Triclinic Mg3ZnCl8 from first principles

This crystal was built from ZnCl2 (Pna21) by replacing 75% of the Zn by Mg in an ordered pattern.

Method
The geometry is from r2SCAN (VASP, 450 eV cutoff). Single-point runs followed with the hybrid HSEsol (VASP). Values from PBEsol (VASP) follow a separate relaxation.

Computing times, on virtual CPUs of a shared Intel Xeon server
Method | k-points | One run
r2SCAN (VASP) | 4×4×4 | not given
r2SCAN (GPAW) | 4×4×4 | 15 min on 8 CPUs
PBEsol (VASP) | 4×4×4 | not given
LAK (VASP) | 4×4×4 | not given
HSEsol (VASP) | 2×2×3 | not given
One run is the wall time to compute the 12-atom cell from scratch, at fixed geometry with those k-points, plus any analysis of its bands, orbitals and charges, which differs between methods.

Structure
The crystal is triclinic (P1). Its primitive cell in fractional coordinates:
a, b, c = 6.594, 8.02, 6.226 Å; α, β, γ = 89.94°, 90.37°, 89.69°
Cl 0.5737 0.8623 0.9896
Cl 0.4262 0.1428 0.4985
Cl 0.9153 0.3707 0.4939
Cl 0.0753 0.6327 0.9912
Cl 0.0652 0.12 0.9995
Cl 0.9399 0.8865 0.4994
Cl 0.4361 0.6102 0.5007
Cl 0.5679 0.375 0.0124
Zn 0.589 0.374 0.3781
Mg 0.4119 0.6174 0.8785
Mg 0.9098 0.8763 0.875
Mg 0.0895 0.1321 0.3749

Properties
Property | Method and value
Band gap (eV) | r2SCAN gives 5.61, HSEsol gives 6.27, PBEsol gives 4.83
Formation energy (eV/atom) | r2SCAN gives −1.877, PBEsol gives −1.644
Volume per atom (Å³) | r2SCAN gives 27.44, PBEsol gives 27.83
Harmonic-mean electron mass (m_e) | r2SCAN gives 0.484, PBEsol gives 0.467

In r2SCAN the gap is direct; the valence edge is mainly Cl p; the conduction edge is mainly Cl s and Zn s. The machine-learned potential SevenNet-l3i5 disagrees on the volume per atom, giving 32.34 Å³. Local-orbital LDA in the program SIESTA has no result, as its relaxation didn't settle in 14 steps.

Stability
At 0 K, the machine-learned potential SevenNet-l3i5 finds no imaginary vibration in a supercell of 48 atoms.